Relaxed structures: ZnSbP

In ZnSbP, every Sb atom was replaced by As or Bi. Each began in the structure of ZnSbP, and the atoms and the lattice relaxed within its symmetry.

ZnSbP (P3m1), relaxed in r2SCAN (VASP):
{"group": "P3m1", "cell": {"a": 3.74, "c": 4.96}, "sites": [["P", "1a", 0, 0, 0.7082], ["Sb", "1c", "2/3", "1/3", 0.3681], ["Zn", "1b", "1/3", "2/3", 0.9711]]}

ZnSbP (P3m1), relaxed in PBEsol (VASP):
{"group": "P3m1", "cell": {"a": 3.706, "c": 4.912}, "sites": [["P", "1a", 0, 0, 0.7123], ["Sb", "1c", "2/3", "1/3", 0.3646], ["Zn", "1b", "1/3", "2/3", 0.9706]]}

ZnSbP (P3m1), relaxed in rVV10 (Quantum ESPRESSO):
{"group": "P3m1", "cell": {"a": 3.832, "c": 5.063}, "sites": [["P", "1a", 0, 0, 0.7035], ["Sb", "1c", "2/3", "1/3", 0.3724], ["Zn", "1b", "1/3", "2/3", 0.9715]]}

ZnSbP (P3m1), relaxed in rSCAN (GPAW):
{"group": "P3m1", "cell": {"a": 3.738, "c": 4.952}, "sites": [["P", "1a", 0, 0, 0.7086], ["Sb", "1c", "2/3", "1/3", 0.3685], ["Zn", "1b", "1/3", "2/3", 0.9705]]}

ZnSbP (P3m1), relaxed in TM (VASP):
{"group": "P3m1", "cell": {"a": 3.672, "c": 4.911}, "sites": [["P", "1a", 0, 0, 0.7113], ["Sb", "1c", "2/3", "1/3", 0.3638], ["Zn", "1b", "1/3", "2/3", 0.9724]]}

ZnSbP (P3m1), relaxed in HSE12 (VASP):
{"group": "P3m1", "cell": {"a": 3.712, "c": 5.046}, "sites": [["P", "1a", 0, 0, 0.6982], ["Sb", "1c", "2/3", "1/3", 0.3765], ["Zn", "1b", "1/3", "2/3", 0.9729]]}

ZnSbP (P3m1), relaxed in HSE06 (VASP):
{"group": "P3m1", "cell": {"a": 3.721, "c": 5.041}, "sites": [["P", "1a", 0, 0, 0.6997], ["Sb", "1c", "2/3", "1/3", 0.3754], ["Zn", "1b", "1/3", "2/3", 0.9724]]}

ZnSbP (P3m1), relaxed in LDA (SIESTA):
{"group": "P3m1", "cell": {"a": 3.717, "c": 4.844}, "sites": [["P", "1a", 0, 0, 0.7188], ["Sb", "1c", "2/3", "1/3", 0.3599], ["Zn", "1b", "1/3", "2/3", 0.9688]]}

ZnAsP (P3m1), relaxed in PBEsol (VASP):
{"group": "P3m1", "cell": {"a": 3.5, "c": 4.797}, "sites": [["As", "1c", "2/3", "1/3", 0.373], ["P", "1a", 0, 0, 0.6769], ["Zn", "1b", "1/3", "2/3", 0.9976]]}

ZnAsP (P3m1), relaxed in TM (VASP):
{"group": "P3m1", "cell": {"a": 3.469, "c": 4.812}, "sites": [["As", "1c", "2/3", "1/3", 0.3725], ["P", "1a", 0, 0, 0.6759], ["Zn", "1b", "1/3", "2/3", 0.9991]]}

ZnAsP (P3m1), relaxed in HSE06 (VASP):
{"group": "P3m1", "cell": {"a": 3.512, "c": 4.926}, "sites": [["As", "1c", "2/3", "1/3", 0.3827], ["P", "1a", 0, 0, 0.6663], ["Zn", "1b", "1/3", "2/3", 0.9985]]}

ZnAsP (P3m1), relaxed in LDA (SIESTA):
{"group": "P3m1", "cell": {"a": 3.51, "c": 4.724}, "sites": [["As", "1c", "2/3", "1/3", 0.3684], ["P", "1a", 0, 0, 0.6824], ["Zn", "1b", "1/3", "2/3", 0.9967]]}

ZnBiP (P3m1), relaxed in PBEsol (VASP):
{"group": "P3m1", "cell": {"a": 3.82, "c": 4.939}, "sites": [["Bi", "1c", "2/3", "1/3", 0.3573], ["P", "1a", 0, 0, 0.7454], ["Zn", "1b", "1/3", "2/3", 0.9448]]}

ZnBiP (P3m1), relaxed in rVV10 (Quantum ESPRESSO):
{"group": "P3m1", "cell": {"a": 3.914, "c": 5.102}, "sites": [["Bi", "1c", "2/3", "1/3", 0.3632], ["P", "1a", 0, 0, 0.7393], ["Zn", "1b", "1/3", "2/3", 0.945]]}

ZnBiP (P3m1), relaxed in rSCAN (GPAW):
{"group": "P3m1", "cell": {"a": 3.845, "c": 5.013}, "sites": [["Bi", "1c", "2/3", "1/3", 0.3608], ["P", "1a", 0, 0, 0.7447], ["Zn", "1b", "1/3", "2/3", 0.942]]}

ZnBiP (P3m1), relaxed in TM (VASP):
{"group": "P3m1", "cell": {"a": 3.807, "c": 4.923}, "sites": [["Bi", "1c", "2/3", "1/3", 0.3538], ["P", "1a", 0, 0, 0.7471], ["Zn", "1b", "1/3", "2/3", 0.9466]]}

ZnBiP (P3m1), relaxed in HSE12 (VASP):
{"group": "P3m1", "cell": {"a": 3.829, "c": 5.028}, "sites": [["Bi", "1c", "2/3", "1/3", 0.3654], ["P", "1a", 0, 0, 0.7383], ["Zn", "1b", "1/3", "2/3", 0.9438]]}

ZnBiP (P3m1), relaxed in HSE06 (VASP):
{"group": "P3m1", "cell": {"a": 3.839, "c": 5.03}, "sites": [["Bi", "1c", "2/3", "1/3", 0.3647], ["P", "1a", 0, 0, 0.7394], ["Zn", "1b", "1/3", "2/3", 0.9434]]}

ZnBiP (P3m1), relaxed in LDA (SIESTA):
{"group": "P3m1", "cell": {"a": 3.816, "c": 4.899}, "sites": [["Bi", "1c", "2/3", "1/3", 0.3534], ["P", "1a", 0, 0, 0.7494], ["Zn", "1b", "1/3", "2/3", 0.9447]]}

ZnAsP (P3m1), held on the lattice of ZnSbP, relaxed in r2SCAN (VASP):
{"group": "P3m1", "cell": {"a": 3.74, "c": 4.961}, "sites": [["As", "1c", "2/3", "1/3", 0.3875], ["P", "1a", 0, 0, 0.666], ["Zn", "1b", "1/3", "2/3", 0.994]]}

ZnAsP (P3m1), held on the lattice of ZnSbP, relaxed in PBEsol (VASP):
{"group": "P3m1", "cell": {"a": 3.706, "c": 4.912}, "sites": [["As", "1c", "2/3", "1/3", 0.385], ["P", "1a", 0, 0, 0.6687], ["Zn", "1b", "1/3", "2/3", 0.9938]]}

ZnAsP (P3m1), held on the lattice of ZnSbP, relaxed in HSE06 (VASP):
{"group": "P3m1", "cell": {"a": 3.721, "c": 5.042}, "sites": [["As", "1c", "2/3", "1/3", 0.3949], ["P", "1a", 0, 0, 0.6572], ["Zn", "1b", "1/3", "2/3", 0.9954]]}

ZnAsP (P3m1), held on the lattice of ZnSbP, relaxed in LDA (SIESTA):
{"group": "P3m1", "cell": {"a": 3.717, "c": 4.844}, "sites": [["As", "1c", "2/3", "1/3", 0.3793], ["P", "1a", 0, 0, 0.6753], ["Zn", "1b", "1/3", "2/3", 0.9929]]}
